Relaxed structures: GaAlO3

One point defect at a time was put into GaAlO3: O vacancy (site 2 of 2); Ga vacancy; Al-on-Ga antisite. The perfect cell has 40 atoms. Its lattice was held, and the atoms relaxed.

A neutral Al-on-Ga antisite in GaAlO3 (R32), 40-atom cell, relaxed in PBE (VASP):
{"group": "R3", "cell": {"a": 9.882, "c": 13.369}, "sites": [["Al", "3a", 0, 0, 0.1], ["Al", "3a", 0, 0, 0.3971], ["Al", "3a", 0, 0, 0.6039], ["Al", "9b", 0, 0.4994, 0.6034], ["Al", "9b", 0.1675, 0.8321, 0.7304], ["Ga", "3a", 0, 0, 0.8939], ["Ga", "9b", 0.0001, 0.4996, 0.1042], ["Ga", "9b", 0.0027, 0.5023, 0.894], ["O", "9b", 0.0007, 0.6593, 0.9996], ["O", "9b", 0.0008, 0.3541, 0.501], ["O", "9b", 0.0019, 0.1564, 0.0024], ["O", "9b", 0.0076, 0.1746, 0.3339], ["O", "9b", 0.0206, 0.8322, 0.8337], ["O", "9b", 0.1472, 0.1466, 0.5002], ["O", "9b", 0.1657, 0.492, 0.3339], ["O", "9b", 0.1734, 0.6866, 0.8316]]}
